Relaxed structures: BiP3Se2Te4

Hydrostatic pressure was applied to BiP3Se2Te4. The atoms and the lattice relaxed at each pressure.

BiP3Se2Te4 (Imm2), unstable to distortion according to a learned potential, relaxed in r2SCAN (VASP):
{"group": "Imm2", "cell": {"a": 4.014, "b": 5.979, "c": 21.619}, "sites": [["Bi", "2b", 0, 0.5, 0.0878], ["P", "2b", 0, 0.5, 0.3132], ["P", "2b", 0, 0.5, 0.6976], ["P", "2b", 0, 0.5, 0.8886], ["Se", "2a", 0, 0, 0.4905], ["Se", "2b", 0, 0.5, 0.5059], ["Te", "2a", 0, 0, 0.1157], ["Te", "2a", 0, 0, 0.3081], ["Te", "2a", 0, 0, 0.6992], ["Te", "2a", 0, 0, 0.8933]]}

BiP3Se2Te4 (Imm2), at 2 GPa, relaxed in r2SCAN (VASP):
{"group": "Imm2", "cell": {"a": 3.996, "b": 5.853, "c": 21.099}, "sites": [["Bi", "2b", 0, 0.5, 0.088], ["P", "2b", 0, 0.5, 0.3092], ["P", "2b", 0, 0.5, 0.7031], ["P", "2b", 0, 0.5, 0.8921], ["Se", "2a", 0, 0, 0.4867], ["Se", "2b", 0, 0.5, 0.502], ["Te", "2a", 0, 0, 0.1165], ["Te", "2a", 0, 0, 0.3057], ["Te", "2a", 0, 0, 0.7029], ["Te", "2a", 0, 0, 0.8939]]}

BiP3Se2Te4 (Imm2), at 2 GPa, relaxed in PBEsol (VASP):
{"group": "Imm2", "cell": {"a": 3.909, "b": 5.733, "c": 21.121}, "sites": [["Bi", "2b", 0, 0.5, 0.0873], ["P", "2b", 0, 0.5, 0.3058], ["P", "2b", 0, 0.5, 0.7071], ["P", "2b", 0, 0.5, 0.8954], ["Se", "2a", 0, 0, 0.4834], ["Se", "2b", 0, 0.5, 0.4996], ["Te", "2a", 0, 0, 0.1166], ["Te", "2a", 0, 0, 0.3041], ["Te", "2a", 0, 0, 0.7063], ["Te", "2a", 0, 0, 0.8945]]}

BiP3Se2Te4 (Imm2), at 4 GPa, relaxed in r2SCAN (VASP):
{"group": "Imm2", "cell": {"a": 3.954, "b": 5.779, "c": 20.943}, "sites": [["Bi", "2b", 0, 0.5, 0.0877], ["P", "2b", 0, 0.5, 0.3077], ["P", "2b", 0, 0.5, 0.7051], ["P", "2b", 0, 0.5, 0.8934], ["Se", "2a", 0, 0, 0.4854], ["Se", "2b", 0, 0.5, 0.5009], ["Te", "2a", 0, 0, 0.1165], ["Te", "2a", 0, 0, 0.3048], ["Te", "2a", 0, 0, 0.7043], ["Te", "2a", 0, 0, 0.8942]]}

BiP3Se2Te4 (Imm2), at 4 GPa, relaxed in PBEsol (VASP):
{"group": "Imm2", "cell": {"a": 3.788, "b": 5.678, "c": 21.392}, "sites": [["Bi", "2b", 0, 0.5, 0.0867], ["P", "2b", 0, 0.5, 0.3054], ["P", "2b", 0, 0.5, 0.7078], ["P", "2b", 0, 0.5, 0.8958], ["Se", "2a", 0, 0, 0.482], ["Se", "2b", 0, 0.5, 0.4992], ["Te", "2a", 0, 0, 0.1169], ["Te", "2a", 0, 0, 0.3038], ["Te", "2a", 0, 0, 0.7076], ["Te", "2a", 0, 0, 0.8949]]}

BiP3Se2Te4 (Imm2), at 6 GPa, relaxed in r2SCAN (VASP):
{"group": "Imm2", "cell": {"a": 3.893, "b": 5.718, "c": 20.945}, "sites": [["Bi", "2b", 0, 0.5, 0.0876], ["P", "2b", 0, 0.5, 0.3067], ["P", "2b", 0, 0.5, 0.7063], ["P", "2b", 0, 0.5, 0.8943], ["Se", "2a", 0, 0, 0.4844], ["Se", "2b", 0, 0.5, 0.5002], ["Te", "2a", 0, 0, 0.1165], ["Te", "2a", 0, 0, 0.3043], ["Te", "2a", 0, 0, 0.7053], ["Te", "2a", 0, 0, 0.8944]]}

BiP3Se2Te4 (Imm2), at 6 GPa, relaxed in PBEsol (VASP) (doubtful: it relaxed to a cell whose proportions differ from the given one's by over 8%):
{"group": "Imm2", "cell": {"a": 3.68, "b": 5.633, "c": 21.642}, "sites": [["Bi", "2b", 0, 0.5, 0.0859], ["P", "2b", 0, 0.5, 0.3051], ["P", "2b", 0, 0.5, 0.7082], ["P", "2b", 0, 0.5, 0.8959], ["Se", "2a", 0, 0, 0.4809], ["Se", "2b", 0, 0.5, 0.4993], ["Te", "2a", 0, 0, 0.1175], ["Te", "2a", 0, 0, 0.3038], ["Te", "2a", 0, 0, 0.7084], ["Te", "2a", 0, 0, 0.895]]}
